Relaxed structures: AuCuSn2

Biaxial strain was applied to AuCuSn2 in the (010) plane. Positive strain is tensile. Indices refer to the conventional cell of the ordered crystal (Imm2). On the hexagonal axes of the simpler crystal in which Cu and Au aren't told apart, (010) is of the type {0001}. The atoms and the rest of the lattice relaxed, so that the only stress is the imposed one.

AuCuSn2 (Imm2), relaxed in PBEsol:
{"group": "Imm2", "cell": {"a": 4.226, "b": 21.111, "c": 7.352}, "sites": [["Au", "4d", 0, 0.0639, 0.0003], ["Au", "4d", 0, 0.1931, 0.9914], ["Cu", "4d", 0, 0.3174, 0.0056], ["Cu", "4d", 0, 0.4383, 0.0008], ["Sn", "2a", 0, 0, 0.3512], ["Sn", "2b", 0, 0.5, 0.3172], ["Sn", "4d", 0, 0.1248, 0.6514], ["Sn", "4d", 0, 0.2445, 0.3346], ["Sn", "4d", 0, 0.3752, 0.6818]]}

AuCuSn2 (Imm2), -1% biaxial strain in the (010) plane, relaxed in PBEsol:
{"group": "Imm2", "cell": {"a": 4.185, "b": 21.274, "c": 7.276}, "sites": [["Au", "4d", 0, 0.0637, 0.0006], ["Au", "4d", 0, 0.1924, 0.9903], ["Cu", "4d", 0, 0.3168, 0.0066], ["Cu", "4d", 0, 0.438, 0.0006], ["Sn", "2a", 0, 0, 0.3514], ["Sn", "2b", 0, 0.5, 0.3168], ["Sn", "4d", 0, 0.1247, 0.6509], ["Sn", "4d", 0, 0.2442, 0.3347], ["Sn", "4d", 0, 0.3749, 0.6821]]}

AuCuSn2 (Imm2), +1% biaxial strain in the (010) plane, relaxed in PBEsol:
{"group": "Imm2", "cell": {"a": 4.269, "b": 20.966, "c": 7.423}, "sites": [["Au", "4d", 0, 0.0641, 0.0001], ["Au", "4d", 0, 0.1937, 0.9917], ["Cu", "4d", 0, 0.3181, 0.0053], ["Cu", "4d", 0, 0.4385, 0.0009], ["Sn", "2a", 0, 0, 0.3509], ["Sn", "2b", 0, 0.5, 0.3179], ["Sn", "4d", 0, 0.1248, 0.6516], ["Sn", "4d", 0, 0.2445, 0.3348], ["Sn", "4d", 0, 0.3754, 0.6812]]}

AuCuSn2 (Imm2), +2% biaxial strain in the (010) plane, relaxed in PBEsol:
{"group": "Imm2", "cell": {"a": 4.311, "b": 20.837, "c": 7.496}, "sites": [["Au", "4d", 0, 0.0643, 0.9999], ["Au", "4d", 0, 0.1943, 0.9926], ["Cu", "4d", 0, 0.3187, 0.0045], ["Cu", "4d", 0, 0.4387, 0.001], ["Sn", "2a", 0, 0, 0.3507], ["Sn", "2b", 0, 0.5, 0.3183], ["Sn", "4d", 0, 0.1249, 0.6518], ["Sn", "4d", 0, 0.2448, 0.335], ["Sn", "4d", 0, 0.3756, 0.6808]]}

AuCuSn2 (Imm2), +2% biaxial strain in the (010) plane, other dimensions held, relaxed in PBEsol:
{"group": "Imm2", "cell": {"a": 4.311, "b": 21.112, "c": 7.496}, "sites": [["Au", "4d", 0, 0.0642, 0.9997], ["Au", "4d", 0, 0.1938, 0.9929], ["Cu", "4d", 0, 0.3182, 0.0043], ["Cu", "4d", 0, 0.4385, 0.001], ["Sn", "2a", 0, 0, 0.3509], ["Sn", "2b", 0, 0.5, 0.3181], ["Sn", "4d", 0, 0.1249, 0.6517], ["Sn", "4d", 0, 0.2449, 0.3352], ["Sn", "4d", 0, 0.3756, 0.6806]]}
